Relaxed structures: CoSn2

In CoSn2, one Sn atom in 16 was replaced by Ti or Pt. All runs used one cell of 24 atoms, in which the atoms and the lattice relaxed.

Ti substituting for Sn in CoSn2 (I4/mcm), 1 in 16, relaxed in r2SCAN:
{"group": "Imm2", "cell": {"a": 8.936, "b": 10.833, "c": 8.81}, "sites": [["Co", "8e", 0.2477, 0.3748, 0.7548], ["Co", "8e", 0.2496, 0.3746, 0.2505], ["Sn", "2a", 0, 0, 0.3329], ["Sn", "2a", 0, 0, 0.6679], ["Sn", "2b", 0, 0.5, 0.6542], ["Sn", "4c", 0.167, 0.5, 0.0047], ["Sn", "4c", 0.1737, 0, 0.9989], ["Sn", "4d", 0, 0.2513, 0.8368], ["Sn", "4d", 0, 0.2524, 0.1715], ["Sn", "8e", 0.1647, 0.2547, 0.4993], ["Ti", "2b", 0, 0.5, 0.3026]]}

Ti substituting for Sn in CoSn2 (I4/mcm), 1 in 16, relaxed in PBEsol:
{"group": "Imm2", "cell": {"a": 8.887, "b": 10.768, "c": 8.771}, "sites": [["Co", "8e", 0.2481, 0.3747, 0.7545], ["Co", "8e", 0.2499, 0.1251, 0.7505], ["Sn", "2a", 0, 0, 0.3336], ["Sn", "2a", 0, 0, 0.6671], ["Sn", "2b", 0, 0.5, 0.6529], ["Sn", "4c", 0.1661, 0.5, 0.0043], ["Sn", "4c", 0.1719, 0, 0.9992], ["Sn", "4d", 0, 0.2517, 0.8371], ["Sn", "4d", 0, 0.2529, 0.1713], ["Sn", "8e", 0.1646, 0.2544, 0.4994], ["Ti", "2b", 0, 0.5, 0.3047]]}

Ti substituting for Sn in CoSn2 (I4/mcm), 1 in 16, relaxed in r2SCAN+SOC:
{"group": "Imm2", "cell": {"a": 8.933, "b": 10.832, "c": 8.808}, "sites": [["Co", "8e", 0.2476, 0.3748, 0.7549], ["Co", "8e", 0.2498, 0.3746, 0.2504], ["Sn", "2a", 0, 0, 0.3329], ["Sn", "2a", 0, 0, 0.6677], ["Sn", "2b", 0, 0.5, 0.6543], ["Sn", "4c", 0.1669, 0.5, 0.0049], ["Sn", "4c", 0.1737, 0, 0.9989], ["Sn", "4d", 0, 0.2513, 0.8369], ["Sn", "4d", 0, 0.2525, 0.1715], ["Sn", "8e", 0.1646, 0.2548, 0.4993], ["Ti", "2b", 0, 0.5, 0.3026]]}

Ti substituting for Sn in CoSn2 (I4/mcm), 1 in 16, relaxed in HSEsol:
{"group": "Imm2", "cell": {"a": 8.802, "b": 10.659, "c": 8.683}, "sites": [["Co", "8e", 0.2474, 0.3745, 0.7546], ["Co", "8e", 0.2491, 0.3752, 0.2508], ["Sn", "2a", 0, 0, 0.3318], ["Sn", "2a", 0, 0, 0.6687], ["Sn", "2b", 0, 0.5, 0.6563], ["Sn", "4c", 0.1682, 0.5, 0.0039], ["Sn", "4c", 0.1741, 0, 0.9999], ["Sn", "4d", 0, 0.2506, 0.8356], ["Sn", "4d", 0, 0.2521, 0.1719], ["Sn", "8e", 0.1655, 0.2543, 0.4994], ["Ti", "2b", 0, 0.5, 0.3013]]}

Ti substituting for Sn in CoSn2 (I4/mcm), 1 in 16, relaxed in HSE06:
{"group": "Imm2", "cell": {"a": 8.888, "b": 10.76, "c": 8.769}, "sites": [["Co", "8e", 0.2471, 0.3745, 0.7546], ["Co", "8e", 0.2482, 0.3753, 0.2511], ["Sn", "2a", 0, 0, 0.3317], ["Sn", "2a", 0, 0, 0.6689], ["Sn", "2b", 0, 0.5, 0.6559], ["Sn", "4c", 0.1683, 0.5, 0.0038], ["Sn", "4c", 0.1742, 0, 0.9999], ["Sn", "4d", 0, 0.2507, 0.8357], ["Sn", "4d", 0, 0.2518, 0.1718], ["Sn", "8e", 0.1654, 0.2543, 0.4995], ["Ti", "2b", 0, 0.5, 0.3002]]}

Pt substituting for Sn in CoSn2 (I4/mcm), 1 in 16, relaxed in r2SCAN:
{"group": "Imm2", "cell": {"a": 8.987, "b": 10.784, "c": 8.779}, "sites": [["Co", "8e", 0.24, 0.1261, 0.7508], ["Co", "8e", 0.2474, 0.3759, 0.7506], ["Pt", "2b", 0, 0.5, 0.3182], ["Sn", "2a", 0, 0, 0.326], ["Sn", "2a", 0, 0, 0.6637], ["Sn", "2b", 0, 0.5, 0.6491], ["Sn", "4c", 0.1671, 0.5, 0.0068], ["Sn", "4c", 0.1735, 0, 0.9978], ["Sn", "4d", 0, 0.2522, 0.8381], ["Sn", "4d", 0, 0.2623, 0.1778], ["Sn", "8e", 0.1653, 0.2524, 0.4991]]}

Pt substituting for Sn in CoSn2 (I4/mcm), 1 in 16, relaxed in PBEsol:
{"group": "Imm2", "cell": {"a": 8.931, "b": 10.711, "c": 8.752}, "sites": [["Co", "8e", 0.241, 0.1258, 0.7506], ["Co", "8e", 0.2481, 0.3757, 0.7504], ["Pt", "2b", 0, 0.5, 0.3225], ["Sn", "2a", 0, 0, 0.3276], ["Sn", "2a", 0, 0, 0.6632], ["Sn", "2b", 0, 0.5, 0.6492], ["Sn", "4c", 0.1662, 0.5, 0.0059], ["Sn", "4c", 0.1718, 0, 0.998], ["Sn", "4d", 0, 0.2521, 0.8383], ["Sn", "4d", 0, 0.2622, 0.1766], ["Sn", "8e", 0.1648, 0.2525, 0.4989]]}

Pt substituting for Sn in CoSn2 (I4/mcm), 1 in 16, relaxed in r2SCAN+SOC:
{"group": "Imm2", "cell": {"a": 8.986, "b": 10.788, "c": 8.771}, "sites": [["Co", "8e", 0.24, 0.126, 0.7511], ["Co", "8e", 0.2472, 0.376, 0.7508], ["Pt", "2b", 0, 0.5, 0.3144], ["Sn", "2a", 0, 0, 0.3264], ["Sn", "2a", 0, 0, 0.6641], ["Sn", "2b", 0, 0.5, 0.6475], ["Sn", "4c", 0.1673, 0.5, 0.007], ["Sn", "4c", 0.1733, 0, 0.9981], ["Sn", "4d", 0, 0.2524, 0.8384], ["Sn", "4d", 0, 0.2617, 0.1778], ["Sn", "8e", 0.1653, 0.2524, 0.4993]]}

Pt substituting for Sn in CoSn2 (I4/mcm), 1 in 16, relaxed in HSEsol:
{"group": "Imm2", "cell": {"a": 8.872, "b": 10.637, "c": 8.627}, "sites": [["Co", "8e", 0.2387, 0.126, 0.7519], ["Co", "8e", 0.2469, 0.3757, 0.7512], ["Pt", "2b", 0, 0.5, 0.3063], ["Sn", "2a", 0, 0, 0.3246], ["Sn", "2a", 0, 0, 0.6653], ["Sn", "2b", 0, 0.5, 0.6495], ["Sn", "4c", 0.1696, 0.5, 0.0072], ["Sn", "4c", 0.1743, 0, 0.999], ["Sn", "4d", 0, 0.2518, 0.8373], ["Sn", "4d", 0, 0.2606, 0.1785], ["Sn", "8e", 0.1663, 0.2525, 0.4994]]}

Pt substituting for Sn in CoSn2 (I4/mcm), 1 in 16, relaxed in HSE06 (doubtful: this method may have relaxed the cell to another structure than the given one):
{"group": "Imm2", "cell": {"a": 9.015, "b": 10.76, "c": 8.742}, "sites": [["Co", "8e", 0.2366, 0.1262, 0.7532], ["Co", "8e", 0.2485, 0.3749, 0.7552], ["Pt", "2b", 0, 0.5, 0.2481], ["Sn", "2a", 0, 0, 0.3249], ["Sn", "2a", 0, 0, 0.6683], ["Sn", "2b", 0, 0.5, 0.6701], ["Sn", "4c", 0.1768, 0, 0.0014], ["Sn", "4c", 0.1851, 0.5, 0.0051], ["Sn", "4d", 0, 0.2481, 0.842], ["Sn", "4d", 0, 0.2564, 0.1763], ["Sn", "8e", 0.1633, 0.2564, 0.5013]]}
